Relaxed structures: Ga

In pure Ga, every Ga atom was replaced by Al or Ba. Each began in the structure of Ga, and the atoms and the lattice relaxed within its symmetry.

Ga (Cmcm), relaxed in LDA (GPAW):
{"group": "Cmcm", "cell": {"a": 2.761, "b": 7.762, "c": 3.271}, "sites": [["Ga", "4c", 0, 0.1348, 0.75]]}

Ga (Cmcm), relaxed in r2SCAN+D3(BJ)-ATM (our DFT code):
{"group": "Cmcm", "cell": {"a": 2.776, "b": 7.775, "c": 3.307}, "sites": [["Ga", "4c", 0, 0.135, 0.75]]}

Ga (Cmcm), relaxed in MS1 (VASP):
{"group": "Cmcm", "cell": {"a": 2.81, "b": 7.909, "c": 3.293}, "sites": [["Ga", "4c", 0, 0.1353, 0.75]]}

Ga (Cmcm), relaxed in rev-vdW-DF2 (CP2K):
{"group": "Cmcm", "cell": {"a": 2.834, "b": 8.071, "c": 3.384}, "sites": [["Ga", "4c", 0, 0.1343, 0.75]]}

Al (Cmcm), unstable to distortion according to a learned potential, relaxed in LDA (GPAW):
{"group": "Cmcm", "cell": {"a": 2.757, "b": 8.558, "c": 2.878}, "sites": [["Al", "4c", 0, 0.1356, 0.75]]}

Al (Cmcm), unstable to distortion according to a learned potential, relaxed in r2SCAN+D3(BJ)-ATM (our DFT code):
{"group": "Cmcm", "cell": {"a": 2.76, "b": 8.587, "c": 2.865}, "sites": [["Al", "4c", 0, 0.1359, 0.75]]}

Al (Cmcm), unstable to distortion according to a learned potential, relaxed in MS1 (VASP):
{"group": "Cmcm", "cell": {"a": 2.758, "b": 8.612, "c": 2.938}, "sites": [["Al", "4c", 0, 0.1348, 0.75]]}

Al (Cmcm), unstable to distortion according to a learned potential, relaxed in rev-vdW-DF2 (CP2K):
{"group": "Cmcm", "cell": {"a": 2.798, "b": 8.646, "c": 2.951}, "sites": [["Al", "4c", 0, 0.1352, 0.75]]}

Ba (Cmcm), unstable to distortion according to a learned potential, relaxed in r2SCAN (our DFT code):
{"group": "Cmcm", "cell": {"a": 4.082, "b": 14.573, "c": 4.337}, "sites": [["Ba", "4c", 0, 0.1272, 0.75]]}

Ba (Cmcm), unstable to distortion according to a learned potential, relaxed in PBEsol (our DFT code):
{"group": "Cmcm", "cell": {"a": 3.997, "b": 13.794, "c": 4.223}, "sites": [["Ba", "4c", 0, 0.1287, 0.75]]}

Ba (Cmcm), unstable to distortion according to a learned potential, relaxed in LDA (GPAW):
{"group": "Cmcm", "cell": {"a": 3.91, "b": 13.388, "c": 4.136}, "sites": [["Ba", "4c", 0, 0.1283, 0.75]]}

Ba (Cmcm), unstable to distortion according to a learned potential, relaxed in r2SCAN+D3(BJ)-ATM (our DFT code):
{"group": "Cmcm", "cell": {"a": 4.037, "b": 14.445, "c": 4.297}, "sites": [["Ba", "4c", 0, 0.1267, 0.75]]}

Ba (Cmcm), unstable to distortion according to a learned potential, relaxed in MS1 (VASP):
{"group": "Cmcm", "cell": {"a": 4.135, "b": 14.609, "c": 4.382}, "sites": [["Ba", "4c", 0, 0.1283, 0.75]]}

Ba (Cmcm), unstable to distortion according to a learned potential, relaxed in HSE06 (our DFT code):
{"group": "Cmcm", "cell": {"a": 4.191, "b": 14.572, "c": 4.435}, "sites": [["Ba", "4c", 0, 0.1294, 0.75]]}
